Crystal record: SmScP2 (R-3m)

This crystal was derived from LaScP2 (R-3m) by replacing La by Sm.

PBEsol: plane-wave DFT (VASP), gave the structure
MACE-MPA-0: machine-learned potential, relaxed for itself
r2SCAN: meta-GGA DFT (VASP), relaxed for itself

Computing times, on virtual CPUs of a shared Intel Xeon server
Method | k-points | One run
PBEsol (VASP) | 11×11×11 | 5.6 min on 8 CPUs
r2SCAN (VASP) | 11×11×11 | 14 min on 16 CPUs
MACE-MPA-0 | n/a | under 1 s on 1 CPU
One run is the wall time to compute the 4-atom cell from scratch, at fixed geometry with those k-points, plus any analysis of its bands, orbitals and charges, which differs between methods.

The formation energy's elemental references include orthorhombic P. PBEsol: Without U the 4f levels lie too near the Fermi level. r2SCAN: Without U the 4f levels lie too near the Fermi level. The Fermi velocity is from interpolated bands, which at times puts it 10 to 20% too low. The density of states is a broadened average over interpolated bands, and can be 20% or more from the value at the Fermi level itself. The spins were started parallel, and another order may lie lower.

The crystal is trigonal (R-3m). Its primitive cell in POSCAR format:
SmScP2
1.0
1.9448 3.3684 0
-1.9448 3.3684 0
0 -2.2456 6.3261
P Sc Sm
2 1 1
Direct
0.2431 0.2431 0.7293
0.7569 0.7569 0.2707
0.5 0.5 0.5
0 0 0

Property | PBEsol | MACE-MPA-0 | r2SCAN
Formation energy (eV/atom) | −1.396 | −1.517 | −1.578
Spin moment per atom (μB) | 1.29 | n/a | 1.28
Volume per atom (Å³) | 20.72 | 21.50 | 21.89
Bulk modulus (GPa) | n/a | 89 | n/a
Density of states at E_F (states/eV per atom) | 2.36 | n/a | 0.75
Mean Fermi velocity (10⁵ m/s) | 0.7 | n/a | 1.7

It has no band gap in PBEsol, and the states at the Fermi level are mainly Sm f. All-electron WC in the program FLEUR disagrees on the density of states at E_F, giving 3.35 states/eV per atom. OFR2 in the program VASP has no result, as it failed a test of convergence.

At 0 K, MACE-MPA-0 finds no imaginary vibration in a supercell of 32 atoms.